Monoclinic Co4CrSbO8 from first principles

The starting structure is Materials Project mp-1226307.

Method
VASP relaxed the atoms and the lattice in PBE+U, with PBE PAW potentials (O, Cr_pv, Co, Sb), a 520 eV cutoff, Gaussian smearing of 0.05 eV, U = 3.7 eV on Cr d, U = 3.32 eV on Co d and 5×5×5 k-points along the computed cell's own vectors. r2SCAN was run once at that geometry, with no U, from the same starting spins. Its potential for Cr has the 3p shell in the core. The spins are collinear and spin–orbit coupling is left out, so no moment has an orbital part. An atom's moment is the part within a sphere round it, so the atoms' moments needn't add up to the cell's. In a test, such moments on V to Ni lay typically 0.2 to 0.4 μB from measured ordered moments. In a test, a search of spin orders like the one below ended with antiparallel spins for three in four known antiferromagnets, and with parallel ones for seven in eight ferromagnets.

Computing times, on virtual CPUs of a shared server
Method | k-points | Work | Runs | Total CPU time
PBE+U (VASP) | 5×5×5 | 1 cell of 14 atoms, relaxed | 17 | 24 h
r2SCAN (VASP) | 5×5×5 | 1 cell of 14 atoms, fixed geometry | 1 | 47 min
A total includes any relaxation, mostly from another method's geometry, and further runs for band edges, spin states, other properties or references, whose cells and meshes can differ.

The PBE+U formation energy is against the pure elements, each relaxed by the same method but with no U on Cr or Co. It includes the fitted corrections of Wang et al. (2021) that the Materials Project uses: −0.687 eV for each O, −1.999 eV for each Cr and −1.638 eV for each Co. In a test on known compounds, such values lay typically 0.05 eV per atom from measured enthalpies, and over 0.18 in one case of ten. It doesn't show whether the crystal is stable against other compounds.

Structure
The crystal is monoclinic, C2/m (No. 12), with a = 10.517 Å, b = 5.991 Å, c = 6.124 Å, β = 124.1°. These and the sites are of the conventional cell, and the computed one has 14 atoms.

Element | Site | Position | Spin moment in PBE+U (μB) | Spin moment in r2SCAN (μB)
O | 4i | 0.2309, 0, 0.7094 | 0.03 | 0.05
O | 4i | 0.2298, 0, 0.2391 | 0.04 | 0.05
O | 8j | 0.0013, 0.2276, 0.2483 | −0.02 | −0.02
Cr | 2c | 0, 0, 1/2 | 2.92 | 2.85
Co | 4i | 0.3603, 0, 0.0951 | −2.67 | −2.60
Co | 4f | 1/4, 1/4, 1/2 | 2.69 | 2.64
Sb | 2a | 0, 0, 0 | −0.01 | −0.01

Results
Net spin moment of the 14-atom cell: PBE+U gives 3.00 μB, r2SCAN gives 3.00 μB
Formation energy: PBE+U gives −1.694 eV/atom
Volume: PBE+U gives 11.41 Å³ per atom

In PBE+U the state given has antiparallel spins that don't cancel, and a gap at the computed k-points. Its spins started with sizes of 4 μB on Cr and 4 μB on Co. The crystal was first relaxed from a start with parallel spins, and two other patterns of signs were then tried at that geometry. The lower lay 32 meV per atom of Co or Cr below the first state, so it was relaxed in its turn and is the one given. The first had parallel spins, with a net moment of 15.00 μB for this cell. An order that wasn't tried may lie lower. The relaxation kept the symmetry of the atoms and their starting spins. Any distortions of under 0.02 Å were then averaged out.